Cubic KAgRbIrH6 from first principles

KAgRbIrH6 was modelled from Cs2RbIrH6 (Fm-3m) by replacing 50% of the Cs by K in an ordered pattern, then replacing Cs by Ag.

We optimised the atoms and lattice with plane-wave r2SCAN in our DFT code, keeping the symmetry. For comparison we relaxed it with the hybrid HSE06 (our DFT code), PBEsol (VASP) and r2SCAN+SOC (our DFT code).

Computing times, on virtual CPUs of a shared Intel Xeon server
Method | k-points | One run
r2SCAN (our DFT code) | 5×5×5 | 60 s on 1 CPU
PBEsol (VASP) | 5×5×5 | not given
r2SCAN+SOC (our DFT code) | 5×5×5 | 1.8 min on 1 CPU
MS1 (VASP) | 5×5×5 | not given
B1WC (VASP) | 3×3×3 | not given
HSE06 (our DFT code) | 3×3×3 | 2.5 min on 1 CPU
One run is the wall time to compute the 10-atom cell from scratch, at fixed geometry with those k-points, plus any analysis of its bands, orbitals and charges, which differs between methods. Semilocal runs correct the energies, forces and stresses of B1WC (VASP) and HSE06 (our DFT code) for a coarse k-mesh, and a single run's time leaves them out.

A machine-learned potential finds that this structure, once disturbed, distorts and gains at least 183 meV per atom. The HSE06 k-mesh is coarse, which can put its gap about 0.05 eV off.

{"space_group": "F-43m (No. 216)", "abc_angstrom": [8.19, 8.19, 8.19], "angles": [90, 90, 90], "sites": [["H", "24f", 0, 0, 0.2987], ["Rb", "4a", 0, 0, 0], ["K", "4d", 0.25, 0.25, 0.75], ["Ag", "4c", 0.25, 0.25, 0.25], ["Ir", "4b", 0, 0, 0.5]]}

Rb has 6 H at 2.45 Å.

Property | r2SCAN | HSE06 | PBEsol | r2SCAN+SOC
Band gap (eV) | 2.88 | 3.82 | 2.57 | 2.52
Formation energy (eV/atom) | −0.136 | −0.141 | −0.085 | −0.134
Volume per atom (Å³) | 13.73 | 13.94 | 13.30 | 13.74
Harmonic-mean electron mass (m_e) | 0.744 | 0.783 | 0.572 | 0.740
Mean electronic permittivity | 4.34 | n/a | 4.97 | n/a
Highest TO phonon at Γ (cm⁻¹) | 2261 | 2247 | 2254 | n/a

In r2SCAN the gap is indirect; the valence edge is mainly Ir d.

At 0 K, r2SCAN finds it unstable, with imaginary vibration at the zone centre (down to 406i cm⁻¹).